Hf2NbTiO8 (I-42m)

This crystal was modelled from Hf2ZrTiO8 (I-42m; itself made from ZrO2 by substitution) by replacing Zr by Nb.

We optimised the atoms and lattice with plane-wave r2SCAN in VASP, keeping the symmetry. We then ran the hybrid HSE06 (VASP) on the result. For comparison we relaxed it with PBEsol (Quantum ESPRESSO).

Computing times, on virtual CPUs of a shared Intel Xeon server
Method | k-points | One run
r2SCAN (VASP) | 7×7×7 | not given
PBEsol (Quantum ESPRESSO) | 7×7×7 | 4.4 min on 8 CPUs
HSE06 (VASP) | 4×4×4 | not given
One run is the wall time to compute the 12-atom cell from scratch, at fixed geometry with those k-points, plus any analysis of its bands, orbitals and charges, which differs between methods.

The spins were started parallel, and another order may lie lower.

The crystal is tetragonal (I-42m). Its primitive cell in extended XYZ format, in Å:
12
Lattice="3.5336 -5.1223 0 -3.5336 -5.1223 0 0 5.1223 -3.5336" pbc="T T T"
O -1.428 -3.543 0
O 1.97 -6.115 0
O 0 -1.579 -2.105
O 0 -4.13 -1.97
O 1.428 -3.543 0
O -1.97 -6.115 0
O 0 -6.702 -1.428
O 0 0.992 -1.564
Ti 0 0 0
Nb 0 -5.122 0
Hf 1.767 -2.561 -1.767
Hf -1.767 -2.561 -1.767

Hf has 8 O at 2.05 to 2.37 Å; Ti has 4 O at 1.85 Å; Nb has 8 O at 2.13 to 2.21 Å.

At 0 K, the machine-learned potential MACE-MPA-0+D3(BJ) finds it unstable against strain.

Band gap (eV): r2SCAN gives 0.86, HSE06 gives 2.17, PBEsol gives 0.19
Formation energy (eV/atom): r2SCAN gives −3.451, PBEsol gives −3.204
Spin moment per atom (μB): r2SCAN gives 0.08, HSE06 gives 0.08, PBEsol gives 0.08
Volume per atom (Å³): r2SCAN gives 10.66, PBEsol gives 10.59
Harmonic-mean electron mass (m_e): r2SCAN gives 2.350

In r2SCAN the valence edge is mainly Nb d; the conduction edge is mainly Ti d and Nb d.